Relaxed structures from a DFT study of As on S's site in ZnS (F-43m)

They can include metastable forms and reference structures, such as a clean host or a free molecule. Learned potentials proposed many of the starting structures, and made any amorphous part.

A periodic cell (ZnS), relaxed in r2SCAN:
{"group": "Cm", "cell": {"a": 6.602, "b": 3.811, "c": 3.811, "beta": 125.26}, "sites": [["S", "2a", 0.2506, 0.5, 0.2507], ["Zn", "2a", 0.4994, 0.5, 0.9993]]}

A periodic cell (1 As, 26 S and 27 Zn atoms, charge -1), relaxed in r2SCAN:
54
Lattice="-8.0852 0 8.0852 0 8.0852 8.0852 -8.0852 8.0852 0" pbc="T T T"
Zn -5.388 2.703 2.695
Zn -8.087 5.408 2.7
Zn -10.765 8.085 2.697
S -4.04 4.044 4.044
S -6.731 6.721 4.057
S -9.451 9.432 4.064
Zn -8.085 2.701 5.407
Zn -2.693 2.696 5.389
Zn -10.777 5.392 5.39
Zn -5.397 5.398 5.387
Zn -13.469 8.084 5.4
Zn -8.086 8.085 5.376
S -6.724 4.058 6.719
S -9.427 6.733 6.74
S -4.038 6.735 6.734
S -12.105 9.431 6.715
S -6.737 9.429 6.735
S -9.431 12.13 6.737
Zn -10.761 2.7 8.083
Zn -13.467 5.407 8.08
Zn -8.083 5.375 8.083
Zn -2.692 5.399 8.09
Zn -16.164 8.092 8.088
Zn -10.791 8.086 8.081
Zn -5.385 8.089 8.082
Zn -13.47 10.783 8.085
Zn -8.085 10.787 8.083
S -9.449 4.059 9.439
S -12.106 6.719 9.434
S -6.734 6.733 9.431
As -14.821 9.446 9.43
S -9.432 9.43 9.431
S -4.036 9.431 9.435
S -12.104 12.148 9.426
S -6.736 12.13 9.432
S -9.447 14.803 9.432
Zn -8.084 2.698 10.78
Zn -10.779 5.397 10.772
Zn -13.478 8.095 10.772
Zn -8.084 8.088 10.781
Zn -10.795 10.786 10.78
Zn -13.473 13.464 10.78
S -9.433 6.737 12.129
S -12.11 9.425 12.141
S -6.733 9.432 12.131
S -14.826 12.146 12.147
S -9.431 12.121 12.128
S -12.125 14.817 12.125
Zn -8.076 5.399 13.475
Zn -10.779 8.104 13.475
Zn -13.472 10.785 13.458
S -9.445 9.425 14.808
S -12.124 12.121 14.822
S -14.82 14.803 14.805

A periodic cell (1 As, 26 S and 27 Zn atoms, charge +1), relaxed in r2SCAN:
54
Lattice="-8.0852 0 8.0852 0 8.0852 8.0852 -8.0852 8.0852 0" pbc="T T T"
Zn -2.7 5.393 2.709
Zn -5.361 8.056 2.735
S -4.038 4.01 4.042
S -9.386 9.431 4.001
S -6.733 6.703 4.059
Zn -2.695 2.695 5.389
Zn -10.777 5.393 5.39
Zn -5.371 5.393 5.381
Zn -0.018 5.394 5.395
Zn -8.062 8.085 5.388
Zn -2.692 8.084 5.39
S -6.763 4.069 6.711
S -4.038 6.719 6.734
S -9.445 6.765 6.727
S -6.728 9.425 6.735
S -9.432 12.094 6.735
S -12.169 9.433 6.779
Zn -0.026 8.056 8.044
Zn -5.38 2.858 8.07
Zn -8.093 5.429 8.072
Zn -2.685 5.394 8.066
Zn -10.783 8.089 8.107
Zn -5.384 8.085 8.081
Zn -8.075 10.77 8.091
Zn -5.387 13.469 8.086
S -9.449 4.063 9.404
S -12.111 6.707 9.436
S -6.735 6.737 9.431
As -14.819 9.378 9.43
S -9.431 9.427 9.438
S -4.037 9.427 9.426
S -6.736 12.118 9.431
S -9.443 14.789 9.429
S -12.102 12.154 9.461
Zn -8.094 2.858 10.804
Zn -5.375 5.433 10.79
Zn -8.085 8.086 10.782
Zn -2.688 8.087 10.756
Zn -10.777 10.768 10.795
Zn -5.396 10.771 10.77
Zn -8.082 13.469 10.78
S -9.433 6.721 12.126
S -12.106 9.414 12.148
S -6.741 9.428 12.129
S -9.437 12.127 12.128
S -12.108 14.849 12.141
S -14.787 12.155 12.156
Zn -5.409 8.087 13.474
Zn -13.454 10.768 13.481
Zn -8.101 10.772 13.469
S -9.449 9.416 14.802
S -12.119 12.127 14.821
S -14.819 14.785 14.802
Zn -10.78 10.768 16.153

A periodic cell (1 As, 26 S and 27 Zn atoms, charge +1, atomic moments summing to 1.3 μB), relaxed in r2SCAN:
54
Lattice="-8.0852 0 8.0852 0 8.0852 8.0852 -8.0852 8.0852 0" pbc="T T T"
Zn -5.392 5.395 0.01
Zn -8.071 5.395 2.691
Zn -2.699 5.394 2.705
Zn -0.094 2.787 2.78
Zn -5.311 8.089 2.778
S -4.039 4.029 4.042
S -6.728 6.73 4.053
S -9.439 9.404 4.054
Zn -2.691 2.714 5.39
Zn -10.778 5.392 5.389
Zn -5.376 5.394 5.383
Zn -0.007 5.393 5.394
Zn -8.067 8.079 5.408
Zn -2.694 8.059 5.388
Zn -5.379 10.776 5.411
S -6.752 4.048 6.72
S -9.433 6.734 6.735
S -4.042 6.724 6.745
S -12.113 9.405 6.726
S -6.732 9.428 6.742
S -9.425 12.116 6.742
Zn -5.306 2.786 7.982
Zn -8.082 5.408 8.084
Zn -2.687 5.393 8.074
Zn -10.761 8.08 8.1
Zn -5.39 8.088 8.087
Zn -8.075 10.776 8.092
Zn -2.715 10.78 8.077
S -9.444 4.046 9.415
S -12.116 6.732 9.439
S -6.736 6.732 9.431
As -14.812 9.396 9.439
S -9.425 9.429 9.435
S -4.043 9.43 9.43
S -12.117 12.122 9.447
S -6.734 12.125 9.433
S -9.431 14.822 9.43
Zn -5.391 5.408 10.776
Zn -8.081 8.088 10.777
Zn -2.712 8.083 10.767
Zn -10.758 10.775 10.788
Zn -5.393 10.779 10.773
S -9.423 6.724 12.123
S -6.737 9.43 12.123
S -14.803 12.124 12.137
S -9.427 12.141 12.12
S -12.124 14.817 12.127
S -12.084 9.443 12.169
Zn -5.4 8.082 13.453
Zn -8.09 10.781 13.451
S -9.473 9.449 14.778
S -12.13 12.141 14.827
S -14.821 14.821 14.82
Zn -8.17 8.093 16.077

A periodic cell (1 As, 26 S and 27 Zn atoms, charge +3, atomic moments summing to 1.2 μB), relaxed in r2SCAN:
54
Lattice="-8.0852 0 8.0852 0 8.0852 8.0852 -8.0852 8.0852 0" pbc="T T T"
Zn -2.923 5.629 2.94
Zn -5.18 7.889 2.976
Zn -8.206 10.895 3.336
S -4.017 3.99 4.012
S -6.803 6.76 4.03
S -9.503 9.325 4.195
Zn -5.35 5.431 5.297
Zn -10.772 5.389 5.403
Zn -8.083 8.041 5.534
Zn -10.809 10.793 5.474
Zn -5.334 10.771 5.535
Zn -8.086 13.488 5.476
S -6.727 4.085 6.571
S -4.039 6.732 6.696
S -9.454 6.676 6.823
S -12.16 9.406 6.782
S -6.728 9.419 6.782
S -9.439 12.123 6.767
Zn -5.228 2.949 7.87
Zn -0.252 7.897 7.872
Zn -7.946 5.431 8.01
Zn -2.73 10.642 8.014
Zn -2.714 5.408 8.064
Zn -10.742 8.12 8.114
Zn -5.372 8.07 8.087
Zn -8.087 10.777 8.101
Zn -5.42 13.435 8.118
As -7.349 1.952 9.057
S -8.927 3.53 9.266
S -6.707 6.707 9.44
S -12.155 6.761 9.424
S -9.422 9.43 9.446
S -4.019 9.401 9.44
S -6.742 12.108 9.442
S -12.135 12.144 9.451
S -9.459 14.815 9.456
Zn -8.053 8.095 10.731
Zn -10.751 10.792 10.749
Zn -5.397 10.756 10.734
Zn -8.088 13.446 10.751
Zn -13.45 13.515 10.804
Zn -10.822 16.147 10.803
S -9.368 6.705 12.107
S -6.715 9.407 12.091
S -12.132 9.494 12.129
S -9.456 12.149 12.103
S -12.124 14.814 12.175
S -14.712 12.177 12.278
Zn -8.08 10.781 13.332
Zn -10.8 8.046 13.394
Zn -5.402 8.098 13.456
S -9.455 9.418 14.672
S -12.063 12.143 14.91
S -14.797 14.841 14.866

A periodic cell (1 As, 26 S and 27 Zn atoms, atomic moments summing to 0.7 μB), relaxed in r2SCAN:
54
Lattice="-8.0852 0 8.0852 0 8.0852 8.0852 -8.0852 8.0852 0" pbc="T T T"
Zn -8.086 5.39 2.696
Zn -2.697 5.394 2.7
Zn -5.369 8.062 2.721
S -4.039 4.024 4.042
S -9.41 9.437 4.023
S -6.735 6.708 4.059
Zn -10.778 5.392 5.39
Zn -5.381 5.394 5.384
Zn -0.005 5.394 5.393
Zn -8.072 8.085 5.383
Zn -10.778 10.779 5.389
S -6.754 4.068 6.712
S -4.039 6.727 6.738
S -9.438 6.752 6.731
S -6.733 9.428 6.736
S -9.43 12.11 6.737
S -12.144 9.436 6.755
Zn -5.385 2.808 8.075
Zn -13.47 5.39 8.083
Zn -8.09 5.411 8.078
Zn -2.689 5.394 8.077
Zn -10.785 8.086 8.096
Zn -5.385 8.088 8.082
Zn -0.015 8.064 8.057
Zn -8.079 10.778 8.088
S -9.452 4.064 9.414
S -12.11 6.711 9.434
S -6.735 6.739 9.432
As -14.819 9.396 9.432
S -9.431 9.429 9.434
S -4.037 9.429 9.43
S -6.735 12.124 9.432
S -9.445 14.795 9.43
S -12.103 12.15 9.453
Zn -8.083 2.808 10.787
Zn -5.381 5.414 10.786
Zn -8.086 8.087 10.782
Zn -2.685 8.086 10.766
Zn -10.78 10.772 10.792
Zn -5.393 10.778 10.774
S -9.43 6.727 12.127
S -12.107 9.419 12.147
S -6.737 9.43 12.129
S -9.434 12.124 12.131
S -12.114 14.838 12.135
S -14.797 12.153 12.153
Zn -10.779 8.086 13.474
Zn -5.4 8.085 13.479
Zn -13.46 10.772 13.474
Zn -8.096 10.773 13.476
S -9.448 9.418 14.802
S -12.119 12.124 14.821
S -14.818 14.792 14.805
Zn -10.774 10.772 16.157

A periodic cell (1 As, 26 S and 27 Zn atoms, charge +2, atomic moments summing to 0.6 μB), relaxed in r2SCAN:
54
Lattice="-8.0852 0 8.0852 0 8.0852 8.0852 -8.0852 8.0852 0" pbc="T T T"
Zn -5.596 8.329 2.803
Zn -3.104 5.782 2.912
Zn -7.967 10.693 3.316
S -4.032 4.026 3.974
S -6.812 6.797 4.035
S -9.468 9.301 4.221
Zn -5.379 5.45 5.283
Zn -2.699 2.734 5.405
Zn -0.044 5.391 5.408
Zn -10.75 5.368 5.459
Zn -8.094 7.99 5.593
Zn -5.283 10.802 5.601
S -6.705 4.058 6.559
S -4.064 6.739 6.694
S -12.122 9.402 6.716
S -6.715 9.411 6.809
S -9.449 12.125 6.753
S -9.433 6.62 6.923
Zn -5.241 2.876 7.868
Zn -2.711 5.427 8.049
Zn -7.917 5.299 8.088
Zn -10.776 8.113 8.129
Zn -5.365 8.066 8.131
Zn -2.598 10.624 8.072
Zn -8.091 10.781 8.098
Zn -5.439 13.483 8.115
As -15.197 9.741 9.139
S -8.745 3.341 9.324
S -12.35 6.947 9.439
S -9.444 9.447 9.449
S -12.135 12.14 9.42
S -6.764 12.134 9.441
S -9.442 14.851 9.396
S -6.706 6.684 9.47
S -3.993 9.41 9.46
Zn -8.081 8.09 10.728
Zn -5.41 10.769 10.718
Zn -10.783 10.809 10.775
Zn -13.431 13.486 10.823
Zn -8.111 13.502 10.752
Zn -10.785 16.139 10.807
S -9.433 6.7 12.056
S -6.717 9.401 12.072
S -12.181 9.514 12.133
S -9.447 12.162 12.104
S -12.08 14.785 12.184
S -14.682 12.173 12.323
Zn -8.085 10.765 13.346
Zn -10.859 8.053 13.355
Zn -5.393 8.079 13.429
S -9.499 9.392 14.604
S -14.82 14.805 14.781
S -12.015 12.145 15.014
Zn -8.243 8.004 15.915

A periodic cell (1 As, 63 S and 64 Zn atoms, charge -1), relaxed in r2SCAN:
128
Lattice="-10.7802 0 10.7802 0 10.7802 10.7802 -10.7802 10.7802 0" pbc="T T T"
Zn -5.383 2.692 2.692
Zn -8.089 5.398 2.691
Zn -10.783 8.105 2.698
Zn -13.457 10.779 2.697
S -4.047 4.043 4.045
S -6.736 6.732 4.044
S -9.426 9.404 4.07
S -12.157 12.132 4.072
Zn -8.088 2.692 5.397
Zn -2.7 2.694 5.395
Zn -10.783 5.393 5.392
Zn -5.391 5.39 5.389
Zn -13.476 8.085 5.391
Zn -8.089 8.081 5.395
Zn -16.168 10.777 5.393
Zn -10.783 10.779 5.371
S -6.735 4.043 6.733
S -9.434 6.736 6.738
S -4.042 6.737 6.737
S -12.13 9.429 6.74
S -6.736 9.429 6.741
S -14.822 12.124 6.738
S -9.432 12.126 6.73
S -12.13 14.824 6.743
Zn -10.782 2.699 8.104
Zn -5.385 2.694 8.079
Zn -13.474 5.39 8.086
Zn -8.089 5.396 8.08
Zn -2.694 5.391 8.086
Zn -16.169 8.084 8.085
Zn -10.784 8.084 8.082
Zn -5.391 8.088 8.086
Zn -18.863 10.779 8.103
Zn -13.478 10.777 8.083
Zn -8.088 10.783 8.078
Zn -10.777 13.473 8.078
S -9.425 4.069 9.405
S -12.129 6.738 9.431
S -6.735 6.741 9.43
S -14.821 9.429 9.43
S -9.432 9.429 9.432
S -4.046 9.43 9.431
S -17.488 12.132 9.402
S -12.128 12.127 9.431
S -6.737 12.124 9.432
S -14.817 14.824 9.43
S -9.434 14.821 9.432
S -12.129 17.512 9.431
Zn -13.456 2.698 10.778
Zn -16.168 5.393 10.777
Zn -10.782 5.372 10.778
Zn -5.384 5.397 10.782
Zn -18.863 8.105 10.777
Zn -13.478 8.084 10.776
Zn -8.087 8.08 10.783
Zn -2.701 8.08 10.783
Zn -21.558 10.783 10.783
Zn -16.189 10.78 10.778
Zn -10.782 10.779 10.778
Zn -5.383 10.784 10.783
Zn -18.865 13.475 10.783
Zn -13.482 13.473 10.782
Zn -8.084 13.477 10.778
Zn -10.777 16.178 10.783
S -12.156 4.07 12.134
S -14.822 6.736 12.125
S -9.433 6.73 12.127
S -17.488 9.402 12.133
S -12.128 9.429 12.128
S -6.736 9.43 12.127
As -20.213 12.131 12.127
S -14.829 12.125 12.128
S -9.433 12.125 12.127
S -4.034 12.126 12.127
S -12.128 14.821 12.126
S -6.737 14.821 12.13
S -17.488 14.852 12.122
S -14.823 17.516 12.13
S -9.433 17.525 12.128
S -12.157 20.182 12.122
Zn -10.779 2.695 13.474
Zn -13.481 5.397 13.471
Zn -16.165 8.08 13.472
Zn -10.777 8.08 13.473
Zn -18.867 10.784 13.471
Zn -13.481 10.783 13.472
Zn -8.084 10.779 13.477
Zn -16.19 13.478 13.476
Zn -10.781 13.477 13.476
Zn -18.864 16.153 13.476
Zn -13.477 16.172 13.478
Zn -16.168 18.864 13.479
S -12.13 6.741 14.825
S -14.819 9.43 14.824
S -9.433 9.43 14.824
S -12.127 12.124 14.823
S -6.736 12.127 14.824
S -14.82 14.823 14.823
S -9.43 14.821 14.823
S -17.516 17.517 14.824
S -12.13 17.512 14.825
S -14.824 20.209 14.825
S -17.49 12.12 14.85
S -20.219 14.851 14.852
Zn -10.777 5.397 16.176
Zn -13.474 8.088 16.168
Zn -16.165 10.786 16.176
Zn -10.777 10.784 16.177
Zn -18.864 13.478 16.15
Zn -13.478 13.479 16.171
Zn -16.17 16.17 16.17
Zn -18.861 18.863 16.172
S -12.13 9.429 17.514
S -14.822 12.129 17.518
S -9.433 12.127 17.526
S -17.516 14.823 17.52
S -12.129 14.823 17.514
S -20.21 17.516 17.517
S -14.822 17.514 17.518
S -17.514 20.208 17.516
Zn -10.777 8.081 18.859
Zn -13.481 10.786 18.86
Zn -16.169 13.479 18.863
Zn -18.863 16.173 18.863
S -12.154 12.12 20.185
S -14.825 14.823 20.211
S -17.515 17.513 20.211
S -20.218 20.183 20.184

A periodic cell (64 S and 64 Zn atoms), relaxed in r2SCAN:
128
Lattice="-10.7802 0 10.7802 0 10.7802 10.7802 -10.7802 10.7802 0" pbc="T T T"
Zn 0 0.002 0
Zn -2.695 2.696 0
Zn -5.39 5.392 0
Zn -8.085 8.087 0
Zn -2.695 0.001 2.695
Zn -5.39 2.697 2.695
Zn 0 2.696 2.695
Zn -8.086 5.391 2.695
Zn -2.695 5.391 2.695
Zn -10.781 8.086 2.695
Zn -5.39 8.087 2.695
Zn -8.085 10.782 2.695
S -4.043 4.041 4.043
S -6.738 6.736 4.043
S -9.433 9.431 4.043
S -12.128 12.126 4.043
Zn -5.39 0.002 5.39
Zn -8.085 2.697 5.39
Zn -2.695 2.697 5.39
Zn -10.78 5.392 5.39
Zn -5.391 5.392 5.39
Zn 0 5.392 5.39
Zn -13.475 8.086 5.39
Zn -8.085 8.087 5.39
Zn -2.695 8.087 5.39
Zn -10.781 10.782 5.39
Zn -5.39 10.782 5.39
Zn -8.085 13.477 5.39
S -6.737 4.041 6.738
S -9.432 6.736 6.738
S -4.043 6.736 6.738
S -12.127 9.431 6.738
S -6.737 9.431 6.738
S -14.823 12.126 6.738
S -9.432 12.126 6.738
S -12.128 14.821 6.738
Zn -8.086 0.001 8.085
Zn -10.781 2.697 8.085
Zn -5.39 2.697 8.085
Zn -13.475 5.391 8.085
Zn -8.085 5.392 8.085
Zn -2.695 5.392 8.085
Zn -16.171 8.087 8.085
Zn -10.78 8.087 8.085
Zn -5.39 8.087 8.085
Zn 0 8.087 8.085
Zn -13.475 10.782 8.085
Zn -8.085 10.781 8.085
Zn -2.695 10.781 8.085
Zn -10.78 13.477 8.085
Zn -5.39 13.477 8.085
Zn -8.085 16.172 8.085
S -9.433 4.041 9.433
S -12.128 6.736 9.433
S -6.737 6.736 9.433
S -14.823 9.431 9.433
S -9.432 9.431 9.433
S -4.043 9.431 9.433
S -17.518 12.126 9.433
S -12.128 12.126 9.433
S -6.738 12.126 9.433
S -14.823 14.822 9.433
S -9.433 14.821 9.433
S -12.128 17.516 9.433
Zn -8.085 2.697 10.78
Zn -10.781 5.392 10.78
Zn -5.39 5.392 10.78
Zn -13.475 8.087 10.78
Zn -8.085 8.087 10.78
Zn -2.695 8.087 10.78
Zn -16.171 10.782 10.78
Zn -10.78 10.782 10.78
Zn -5.39 10.782 10.78
Zn -13.475 13.477 10.78
Zn -8.085 13.477 10.78
Zn -10.781 16.172 10.78
S -12.128 4.041 12.128
S -14.823 6.736 12.128
S -9.432 6.736 12.128
S -17.518 9.431 12.128
S -12.127 9.431 12.128
S -6.737 9.431 12.128
S -20.213 12.126 12.128
S -14.822 12.126 12.128
S -9.433 12.127 12.128
S -4.043 12.126 12.128
S -17.517 14.821 12.127
S -12.127 14.821 12.128
S -6.737 14.821 12.128
S -14.822 17.516 12.128
S -9.432 17.516 12.128
S -12.127 20.211 12.128
Zn -8.085 5.391 13.475
Zn -10.78 8.087 13.475
Zn -5.39 8.087 13.475
Zn -13.475 10.782 13.475
Zn -8.085 10.782 13.475
Zn -16.17 13.477 13.475
Zn -10.78 13.477 13.475
Zn -13.475 16.172 13.475
S -12.128 6.736 14.823
S -14.823 9.431 14.823
S -9.433 9.431 14.823
S -17.517 12.126 14.823
S -12.128 12.127 14.823
S -6.738 12.126 14.823
S -20.213 14.821 14.823
S -14.822 14.821 14.823
S -9.433 14.821 14.823
S -17.518 17.516 14.823
S -12.127 17.516 14.823
S -14.823 20.211 14.823
Zn -8.085 8.087 16.17
Zn -10.781 10.782 16.17
Zn -13.475 13.477 16.17
Zn -16.171 16.172 16.17
S -12.128 9.431 17.518
S -14.822 12.126 17.518
S -9.433 12.126 17.518
S -17.517 14.821 17.518
S -12.127 14.821 17.518
S -20.213 17.516 17.518
S -14.822 17.516 17.518
S -17.517 20.212 17.518
S -12.128 12.126 20.213
S -14.823 14.821 20.213
S -17.518 17.516 20.213
S -20.213 20.211 20.213

A periodic cell (1 As, 63 S and 64 Zn atoms, charge +1, atomic moments summing to 1.3 μB), relaxed in r2SCAN:
128
Lattice="-10.7802 0 10.7802 0 10.7802 10.7802 -10.7802 10.7802 0" pbc="T T T"
Zn -8.089 8.084 0.01
Zn -2.713 5.404 2.701
Zn -10.77 8.084 2.692
Zn -5.381 8.077 2.707
Zn -0.107 2.793 2.795
Zn -7.993 10.782 2.795
S -4.039 4.036 4.043
S -6.736 6.732 4.045
S -9.424 9.426 4.056
S -12.134 12.104 4.052
Zn -2.708 2.705 5.405
Zn -5.389 5.391 5.391
Zn -0.006 5.401 5.408
Zn -13.474 8.082 5.39
Zn -8.074 8.075 5.401
Zn -2.694 8.079 5.39
Zn -10.766 10.771 5.412
Zn -5.354 10.761 5.427
Zn -8.068 13.47 5.421
S -6.737 4.036 6.741
S -9.437 6.734 6.734
S -4.041 6.73 6.739
S -12.129 9.429 6.739
S -6.733 9.424 6.744
S -14.822 12.116 6.739
S -9.429 12.126 6.744
S -12.126 14.816 6.738
Zn -2.731 10.763 8.05
Zn -5.377 2.705 8.073
Zn -8.079 5.405 8.065
Zn -2.695 5.392 8.085
Zn -16.17 8.082 8.086
Zn -10.778 8.086 8.087
Zn -5.39 8.079 8.086
Zn -0.01 8.078 8.078
Zn -13.469 10.777 8.093
Zn -8.081 10.776 8.091
Zn -10.778 13.474 8.094
Zn -5.393 13.473 8.088
Zn -8.084 16.17 8.096
S -9.454 4.048 9.416
S -12.131 6.738 9.43
S -6.738 6.724 9.435
S -14.823 9.43 9.434
S -9.433 9.428 9.433
S -4.045 9.425 9.431
S -17.511 12.104 9.427
S -12.126 12.123 9.435
S -6.737 12.125 9.433
S -14.823 14.816 9.435
S -9.431 14.82 9.434
S -12.127 17.514 9.434
Zn -7.993 2.793 10.671
Zn -10.782 5.415 10.778
Zn -5.375 5.399 10.774
Zn -13.474 8.086 10.783
Zn -8.082 8.09 10.777
Zn -2.7 8.079 10.77
Zn -16.151 10.772 10.796
Zn -10.777 10.78 10.783
Zn -5.396 10.776 10.777
Zn -13.467 13.474 10.782
Zn -8.086 13.472 10.782
Zn -2.729 13.475 10.765
Zn -10.779 16.164 10.781
Zn -5.399 16.171 10.781
S -12.141 4.045 12.107
S -14.826 6.735 12.124
S -9.433 6.739 12.128
S -17.509 9.429 12.138
S -12.127 9.428 12.128
S -6.737 9.428 12.129
As -20.205 12.078 12.136
S -14.817 12.126 12.132
S -9.432 12.124 12.129
S -4.048 12.126 12.126
S -17.512 14.817 12.148
S -12.126 14.82 12.13
S -6.737 14.82 12.127
S -14.818 17.514 12.131
S -9.432 17.513 12.129
S -12.127 20.219 12.123
Zn -8.085 5.413 13.476
Zn -10.783 8.09 13.479
Zn -5.392 8.086 13.474
Zn -13.47 10.776 13.48
Zn -8.087 10.78 13.474
Zn -2.717 10.774 13.466
Zn -16.142 13.47 13.492
Zn -10.779 13.472 13.475
Zn -5.397 13.475 13.475
Zn -13.465 16.17 13.476
Zn -8.084 16.165 13.477
S -12.125 6.724 14.823
S -14.817 9.424 14.828
S -9.431 9.428 14.824
S -12.127 12.125 14.824
S -6.738 12.124 14.823
S -20.193 14.819 14.833
S -14.814 14.832 14.826
S -9.434 14.82 14.823
S -17.516 17.516 14.825
S -12.122 17.527 14.817
S -14.823 20.209 14.823
S -17.456 12.137 14.887
Zn -8.087 8.086 16.169
Zn -10.784 10.776 16.165
Zn -5.396 10.778 16.164
Zn -13.473 13.473 16.167
Zn -8.086 13.475 16.163
Zn -16.167 16.171 16.174
Zn -10.78 16.172 16.161
S -12.13 9.424 17.516
S -14.822 12.139 17.519
S -9.435 12.126 17.513
S -17.514 14.832 17.528
S -12.134 14.834 17.506
S -20.209 17.514 17.523
S -14.823 17.52 17.518
S -17.516 20.208 17.517
Zn -8.095 10.774 18.842
Zn -10.797 13.476 18.83
Zn -13.479 16.172 18.862
S -12.189 12.146 20.151
S -14.834 14.833 20.208
S -17.524 17.527 20.219
S -20.217 20.216 20.21
Zn -10.883 10.785 21.453

A periodic cell (1 As, 63 S and 64 Zn atoms, atomic moments summing to 0.6 μB), relaxed in r2SCAN:
128
Lattice="-10.7802 0 10.7802 0 10.7802 10.7802 -10.7802 10.7802 0" pbc="T T T"
Zn -5.39 5.39 -0.002
Zn -8.087 8.089 0.003
Zn -8.085 5.393 2.696
Zn -2.709 5.405 2.697
Zn -10.778 8.089 2.691
Zn -5.381 8.074 2.7
Zn -8.059 10.745 2.738
S -4.038 4.037 4.042
S -6.731 6.729 4.048
S -12.092 12.139 4.008
S -9.428 9.394 4.074
Zn -5.388 5.387 5.392
Zn -0.003 5.408 5.407
Zn -8.079 8.071 5.402
Zn -2.694 8.084 5.39
Zn -10.769 10.776 5.382
Zn -5.376 10.774 5.404
Zn -13.465 13.471 5.38
S -6.739 4.037 6.741
S -9.44 6.736 6.737
S -4.042 6.733 6.738
S -12.131 9.438 6.732
S -6.733 9.423 6.739
S -14.822 12.124 6.738
S -9.432 12.127 6.735
S -12.127 14.816 6.735
Zn -8.083 5.408 8.069
Zn -2.698 5.386 8.083
Zn -10.781 8.093 8.08
Zn -5.391 8.085 8.086
Zn -0.007 8.07 8.073
Zn -13.471 10.781 8.089
Zn -8.083 10.78 8.079
Zn -2.708 10.775 8.072
Zn -16.181 13.471 8.095
Zn -10.776 13.476 8.086
Zn -8.084 16.171 8.086
S -9.454 4.08 9.398
S -6.737 6.732 9.433
S -12.137 6.752 9.423
S -14.829 9.438 9.43
S -9.43 9.431 9.431
S -4.042 9.423 9.429
S -12.125 12.128 9.436
S -6.735 12.122 9.431
S -14.826 14.816 9.434
S -9.431 14.821 9.435
S -12.134 17.509 9.428
S -17.552 12.14 9.469
Zn -0.025 10.746 10.736
Zn -8.09 2.826 10.775
Zn -10.791 5.414 10.77
Zn -5.376 5.406 10.778
Zn -13.481 8.093 10.78
Zn -8.085 8.086 10.78
Zn -2.704 8.074 10.775
Zn -16.18 10.774 10.793
Zn -10.779 10.779 10.782
Zn -5.384 10.78 10.777
Zn -13.474 13.476 10.785
Zn -8.083 13.474 10.778
Zn -10.781 16.173 10.78
S -12.156 4.076 12.11
S -14.823 6.735 12.122
S -9.431 6.734 12.129
S -17.495 9.401 12.139
S -12.13 9.431 12.13
S -6.735 9.431 12.126
As -20.214 12.066 12.129
S -14.827 12.126 12.127
S -9.432 12.126 12.128
S -4.039 12.126 12.13
S -12.126 14.821 12.129
S -6.739 14.821 12.127
S -17.488 14.856 12.146
S -14.822 17.516 12.134
S -9.432 17.511 12.128
S -12.149 20.182 12.118
Zn -10.775 2.826 13.481
Zn -8.073 5.414 13.487
Zn -10.78 8.086 13.476
Zn -5.384 8.094 13.476
Zn -13.482 10.78 13.478
Zn -8.086 10.779 13.474
Zn -16.171 13.467 13.491
Zn -10.782 13.474 13.477
Zn -5.391 13.476 13.471
Zn -13.474 16.17 13.477
Zn -13.465 21.555 13.463
S -12.127 6.732 14.823
S -14.822 9.423 14.827
S -9.434 9.431 14.826
S -12.13 12.122 14.825
S -6.74 12.127 14.821
S -14.819 14.823 14.826
S -9.434 14.821 14.822
S -17.507 17.533 14.833
S -12.125 17.513 14.82
S -14.815 20.219 14.827
S -17.485 12.113 14.857
S -20.192 14.863 14.859
Zn -8.084 8.093 16.176
Zn -10.783 10.78 16.176
Zn -5.394 10.781 16.166
Zn -18.85 13.468 16.17
Zn -13.478 13.474 16.173
Zn -8.089 13.476 16.169
Zn -16.169 16.171 16.173
Zn -10.782 16.171 16.169
Zn -13.472 18.862 16.168
S -12.131 9.423 17.518
S -14.822 12.125 17.518
S -9.431 12.125 17.522
S -17.514 14.823 17.523
S -12.13 14.823 17.514
S -20.205 17.516 17.519
S -14.822 17.519 17.519
S -17.513 20.219 17.524
Zn -16.168 13.474 18.863
Zn -10.795 13.467 18.864
Zn -13.477 16.171 18.864
Zn -16.174 18.862 18.868
Zn -18.875 21.556 18.874
S -12.159 12.114 20.181
S -14.825 14.822 20.211
S -17.519 17.513 20.216
S -20.217 20.173 20.181
Zn -13.475 13.466 21.546
